Relaxed structures: TiV2NbO8

In TiV2NbO8, one Nb atom in 4 was replaced by W or Re. All runs used one cell of 48 atoms, in which the atoms and the lattice relaxed.

TiV2NbO8 (Cmm2), spin-polarized, relaxed in r2SCAN:
{"group": "Cmm2", "cell": {"a": 6.483, "b": 6.545, "c": 5.937}, "sites": [["Nb", "2b", 0, 0.5, 0.2581], ["O", "4d", 0.1942, 0, 0.2464], ["O", "4d", 0.2037, 0, 0.7456], ["O", "4e", 0, 0.2967, 0.4986], ["O", "4e", 0, 0.3007, 0.9988], ["Ti", "2a", 0, 0, 0.9961], ["V", "2a", 0, 0, 0.5124], ["V", "2b", 0, 0.5, 0.7545]]}

TiV2NbO8 (Cmm2), spin-polarized, relaxed in HSE06:
{"group": "Cmm2", "cell": {"a": 6.432, "b": 6.528, "c": 5.979}, "sites": [["Nb", "2b", 0, 0.5, 0.2579], ["O", "4d", 0.1951, 0, 0.2409], ["O", "4d", 0.208, 0, 0.7556], ["O", "4e", 0, 0.3026, 0.9983], ["O", "4e", 0, 0.3038, 0.5012], ["Ti", "2a", 0, 0, 0.9911], ["V", "2a", 0, 0, 0.5033], ["V", "2b", 0, 0.5, 0.756]]}

W substituting for Nb in TiV2NbO8 (Cmm2), 1 in 4, spin-polarized, relaxed in r2SCAN:
48
Lattice="-6.4859 -0.004 -5.9357 6.4859 -0.004 -5.9357 0 -6.548 5.9312" pbc="T T T"
Ti 0.009 -0.009 -11.804
O -1.346 -0.007 -10.39
O 1.283 -0.007 -10.407
V -0.011 -0.013 -8.955
O 0.019 -1.951 -8.918
Nb -0.042 -3.287 -7.478
W 3.246 -0.009 -7.476
Nb -3.24 -0.031 -7.449
O 1.331 -0.006 -7.437
O -0.005 -4.594 -5.961
O 0.017 -1.971 -5.954
O 3.246 -1.277 -6.002
Ti -3.24 -3.251 -5.853
O -3.24 -1.318 -5.944
Ti -0.003 -0.005 -5.868
O -4.556 -3.286 -4.469
O -1.924 -3.286 -4.469
V 0.036 -3.277 -4.491
O -1.277 -0.003 -4.472
O 1.351 -0.003 -4.455
O 1.926 -3.273 -4.436
O 4.565 -3.273 -4.436
O -3.24 -5.246 -2.976
O 0.002 -4.604 -2.987
V -3.24 -3.323 -3.015
V 3.246 -3.26 -3.047
O -0.014 -1.947 -2.982
O 3.246 -1.309 -2.98
V 0.017 -0.009 -3.02
O 3.246 -5.223 -2.911
O -3.24 -1.329 -2.912
O -1.247 -6.552 -1.477
O -4.506 -3.288 -1.46
O -1.975 -3.288 -1.46
Nb 0.047 -3.283 -1.542
O 1.985 -3.26 -1.483
O 4.506 -3.26 -1.483
O -1.326 -0.002 -1.502
O 3.246 -5.275 -0.08
O -3.24 -5.246 0.008
O 0.011 -4.59 -0.025
Ti -3.24 -3.326 -0.033
O -0.011 -1.967 -0.019
V 3.246 -6.548 1.437
V -0.031 -3.273 1.445
V -3.24 -6.548 1.499
O 0.004 -4.6 2.948
O 1.253 -6.548 4.458

W substituting for Nb in TiV2NbO8 (Cmm2), 1 in 4, spin-polarized, relaxed in HSE06:
48
Lattice="-6.4647 0.0014 -5.9773 6.4647 0.0014 -5.9773 0 -6.5351 5.9787" pbc="T T T"
Ti 0.016 -0.004 -11.875
O -1.369 -0.005 -10.534
O 0.014 -1.991 -8.986
V -0.015 -0.003 -8.996
Nb -0.075 -3.276 -7.505
Nb -3.23 -0.026 -7.451
W 3.235 -0.005 -7.521
O -1.246 0.001 -7.436
O -0.004 -4.551 -5.985
O 0.021 -1.976 -5.985
O -3.23 -1.31 -6.015
O 3.235 -1.269 -6.042
Ti -0.011 -0.006 -5.898
Ti -3.23 -3.272 -5.83
O 1.374 -0.006 -4.557
O 1.261 -6.528 -4.529
O -4.547 -3.267 -4.544
O -1.912 -3.267 -4.544
V 0.115 -3.261 -4.504
O 1.887 -3.264 -4.515
O 4.583 -3.264 -4.515
O -3.23 -5.279 -3.015
O -0.006 -4.54 -3.011
V -3.23 -3.316 -3.029
V 3.235 -3.233 -3.008
O -0.008 -1.992 -3.009
O 3.235 -1.267 -3.013
V 0.021 -0.005 -3.019
O 3.235 -5.23 -2.902
O -3.23 -1.295 -2.903
O 1.333 -6.527 -1.477
O -4.494 -3.281 -1.458
O -1.965 -3.281 -1.458
Nb 0.08 -3.277 -1.528
O 1.973 -3.251 -1.478
O 4.497 -3.251 -1.478
O 1.252 -0.001 -1.458
O 3.235 -5.27 -0.06
Ti -3.23 -3.289 -0.121
O -3.23 -5.213 -0.023
O 0.009 -4.552 -0.007
O -0.015 -1.978 -0.008
O -1.255 -6.53 1.448
V -3.23 -6.525 1.497
V 3.235 -6.528 1.485
V -0.11 -3.262 1.473
O 0.011 -4.542 2.966
O -1.328 -6.529 4.501

Re substituting for Nb in TiV2NbO8 (Cmm2), 1 in 4, spin-polarized, relaxed in r2SCAN:
{"group": "Fmm2", "cell": {"a": 12.994, "b": 13.107, "c": 11.806}, "sites": [["Nb", "4a", 0, 0, 0.1397], ["Nb", "8b", 0.25, 0.25, 0.1235], ["O", "8c", 0, 0.0965, 0.7435], ["O", "8c", 0, 0.0996, 0.2552], ["O", "8c", 0, 0.0998, 0.999], ["O", "8c", 0, 0.1096, 0.498], ["O", "8d", 0.1439, 0, 0.6162], ["O", "8d", 0.1482, 0, 0.8717], ["O", "8d", 0.1494, 0, 0.3762], ["O", "8d", 0.1528, 0, 0.1247], ["O", "16e", 0.0974, 0.2478, 0.125], ["O", "16e", 0.1004, 0.2466, 0.8731], ["O", "16e", 0.2489, 0.1483, 0.4981], ["O", "16e", 0.2496, 0.149, 0.7476], ["Re", "4a", 0, 0, 0.6147], ["Ti", "8c", 0, 0.2438, 0.7557], ["Ti", "8d", 0.2469, 0, 0.2615], ["V", "4a", 0, 0, 0.3963], ["V", "4a", 0, 0, 0.8761], ["V", "8b", 0.25, 0.25, 0.3758], ["V", "8c", 0, 0.2403, 0.9984], ["V", "8d", 0.2483, 0, 0.9994]]}
